Relaxed structures: ScFe3

The amount of Al in ScFe3 was varied, by putting it in place of one Fe atom (site 2 of 3) in cells of 48 and 12 atoms. In each cell the atoms and the lattice relaxed.

ScFe3 (R-3m), spin-polarized, relaxed in rev-vdW-DF2 (VASP):
{"group": "R-3m", "cell": {"a": 4.812, "c": 23.558}, "sites": [["Fe", "3b", 0, 0, 0.5], ["Fe", "6c", 0, 0, 0.3333], ["Fe", "18h", 0.0033, 0.5016, 0.9168], ["Sc", "3a", 0, 0, 0], ["Sc", "6c", 0, 0, 0.1423]]}

ScFe3 (R-3m), spin-polarized, relaxed in r2SCAN+rVV10 (our DFT code):
{"group": "R-3m", "cell": {"a": 4.955, "c": 23.82}, "sites": [["Fe", "3b", 0, 0, 0.5], ["Fe", "6c", 0, 0, 0.3329], ["Fe", "18h", 0.0008, 0.5004, 0.9174], ["Sc", "3a", 0, 0, 0], ["Sc", "6c", 0, 0, 0.1431]]}

ScFe3 (R-3m), spin-polarized, relaxed in HSE06 (our DFT code):
{"group": "R-3m", "cell": {"a": 5.119, "c": 24.351}, "sites": [["Fe", "3b", 0, 0, 0.5], ["Fe", "6c", 0, 0, 0.3329], ["Fe", "18h", 0, 0.5, 0.0822], ["Sc", "3a", 0, 0, 0], ["Sc", "6c", 0, 0, 0.1454]]}

Al substituting for Fe (site 2 of 3) in ScFe3 (R-3m), 2.78% Al, spin-polarized, relaxed in r2SCAN (our DFT code):
{"group": "R3m", "cell": {"a": 9.956, "c": 23.965}, "sites": [["Al", "3a", 0, 0, 0.6671], ["Fe", "3a", 0, 0, 0.3327], ["Fe", "3a", 0, 0, 0.4994], ["Fe", "9b", 0.0008, 0.5004, 0.667], ["Fe", "9b", 0.0036, 0.5018, 0.333], ["Fe", "9b", 0.0837, 0.1675, 0.5823], ["Fe", "9b", 0.0839, 0.1677, 0.7514], ["Fe", "9b", 0.1664, 0.0832, 0.2508], ["Fe", "9b", 0.1671, 0.3341, 0.8337], ["Fe", "9b", 0.1673, 0.0836, 0.4156], ["Fe", "18c", 0, 0.2499, 0.0826], ["Fe", "18c", 0.0836, 0.4157, 0.5841], ["Sc", "3a", 0, 0, 0.0002], ["Sc", "3a", 0, 0, 0.1431], ["Sc", "3a", 0, 0, 0.8573], ["Sc", "9b", 0.0003, 0.5002, 0.8567], ["Sc", "9b", 0.0005, 0.5003, 0.143], ["Sc", "9b", 0.0071, 0.5036, 0.9998]]}

Al substituting for Fe (site 2 of 3) in ScFe3 (R-3m), 2.78% Al, spin-polarized, relaxed in PBEsol (our DFT code):
{"group": "R3m", "cell": {"a": 9.592, "c": 23.461}, "sites": [["Al", "3a", 0, 0, 0.666], ["Fe", "3a", 0, 0, 0.3332], ["Fe", "3a", 0, 0, 0.4994], ["Fe", "9b", 0.0013, 0.5006, 0.6668], ["Fe", "9b", 0.0013, 0.5007, 0.3333], ["Fe", "9b", 0.0833, 0.1666, 0.7511], ["Fe", "9b", 0.0849, 0.1699, 0.5821], ["Fe", "9b", 0.1651, 0.0826, 0.25], ["Fe", "9b", 0.1669, 0.3339, 0.8335], ["Fe", "9b", 0.1682, 0.0841, 0.4166], ["Fe", "18c", 0.0016, 0.2507, 0.0833], ["Fe", "18c", 0.0835, 0.4158, 0.5836], ["Sc", "3a", 0, 0, 0.0004], ["Sc", "3a", 0, 0, 0.1428], ["Sc", "3a", 0, 0, 0.8579], ["Sc", "9b", 0.0001, 0.5, 0.8576], ["Sc", "9b", 0.0001, 0.5, 0.142], ["Sc", "9b", 0.0057, 0.5028, 0]]}

Al substituting for Fe (site 2 of 3) in ScFe3 (R-3m), 2.78% Al, spin-polarized, relaxed in r2SCAN+rVV10 (our DFT code):
{"group": "R3m", "cell": {"a": 9.913, "c": 23.9}, "sites": [["Al", "3a", 0, 0, 0.667], ["Fe", "3a", 0, 0, 0.3328], ["Fe", "3a", 0, 0, 0.4994], ["Fe", "9b", 0.001, 0.5005, 0.667], ["Fe", "9b", 0.0032, 0.5016, 0.3331], ["Fe", "9b", 0.0838, 0.1676, 0.5823], ["Fe", "9b", 0.0839, 0.1677, 0.7514], ["Fe", "9b", 0.1664, 0.0832, 0.2507], ["Fe", "9b", 0.1671, 0.3341, 0.8337], ["Fe", "9b", 0.1674, 0.0837, 0.4157], ["Fe", "18c", 0.0001, 0.2499, 0.0827], ["Fe", "18c", 0.0836, 0.4158, 0.584], ["Sc", "3a", 0, 0, 0.0002], ["Sc", "3a", 0, 0, 0.1431], ["Sc", "3a", 0, 0, 0.8573], ["Sc", "9b", 0.0004, 0.5002, 0.8568], ["Sc", "9b", 0.0005, 0.5003, 0.143], ["Sc", "9b", 0.0071, 0.5036, 0.9998]]}

Al substituting for Fe (site 2 of 3) in ScFe3 (R-3m), 11.1% Al, spin-polarized, relaxed in r2SCAN (our DFT code):
12
Lattice="-4.9882 0 0 2.4941 -4.3199 0 2.4941 1.44 8.0825" pbc="T T T"
Fe 0 -2.88 0.01
Sc 0 0 0.017
Fe -1.231 -2.169 2.042
Fe 1.231 -2.169 2.042
Fe -2.494 0.018 2.042
Sc 0 0 3.465
Fe -2.494 -1.44 4.027
Sc 0 -2.88 4.627
Fe 2.494 -2.864 6.036
Fe -1.261 -0.728 6.036
Fe 1.261 -0.728 6.036
Al 0 0 8.074

Al substituting for Fe (site 2 of 3) in ScFe3 (R-3m), 11.1% Al, spin-polarized, relaxed in PBEsol (our DFT code):
12
Lattice="-4.8195 0 0 2.4098 -4.1738 0 2.4098 1.3913 7.8409" pbc="T T T"
Al -2.41 -1.391 0.01
Sc 0 0 0
Fe -1.187 -2.097 1.985
Fe 1.187 -2.097 1.985
Fe -2.41 0.021 1.985
Sc 0 0 3.339
Fe 2.41 -1.391 3.924
Sc 0 -2.783 4.506
Fe 2.41 -2.787 5.855
Fe -1.201 -0.693 5.855
Fe 1.201 -0.693 5.855
Fe 2.41 -1.391 7.826

Al substituting for Fe (site 2 of 3) in ScFe3 (R-3m), 11.1% Al, spin-polarized, relaxed in rev-vdW-DF2 (VASP):
12
Lattice="-4.8468 0 0 2.4234 -4.1975 0 2.4234 1.3992 7.8824" pbc="T T T"
Al -2.423 -1.399 0.011
Fe -1.193 -2.109 1.996
Fe 1.193 -2.109 1.996
Fe -2.423 0.021 1.996
Sc 0 0 3.355
Fe 2.423 -1.399 3.943
Sc 0 -2.798 4.533
Fe 2.423 -2.804 5.885
Fe -1.206 -0.697 5.885
Fe 1.206 -0.697 5.885
Fe 2.423 -1.399 7.869
Sc 2.423 1.399 7.881

Al substituting for Fe (site 2 of 3) in ScFe3 (R-3m), 11.1% Al, spin-polarized, relaxed in r2SCAN+rVV10 (our DFT code):
12
Lattice="-4.9715 0 0 2.4858 -4.3055 0 2.4858 1.4352 8.0535" pbc="T T T"
Fe 0 -2.87 0.009
Sc 0 0 0.015
Fe -1.227 -2.162 2.036
Fe 1.227 -2.162 2.036
Fe -2.486 0.018 2.036
Sc 0 0 3.451
Fe -2.486 -1.435 4.013
Sc 0 -2.87 4.612
Fe 2.486 -2.856 6.013
Fe -1.255 -0.725 6.013
Fe 1.255 -0.725 6.013
Al 0 0 8.046

Al substituting for Fe (site 2 of 3) in ScFe3 (R-3m), 11.1% Al, spin-polarized, relaxed in HSE06 (our DFT code):
12
Lattice="-5.0801 0 0 2.5401 -4.3995 0 2.5401 1.4665 8.2903" pbc="T T T"
Fe 0 -2.933 0.031
Sc 0 0 0.013
Fe -1.248 -2.212 2.097
Fe 1.248 -2.212 2.097
Fe -2.54 0.025 2.097
Sc 0 0 3.566
Fe -2.54 -1.467 4.129
Sc 0 -2.933 4.699
Fe 2.54 -2.902 6.198
Fe -1.297 -0.749 6.198
Fe 1.297 -0.749 6.198
Al 0 0 8.275
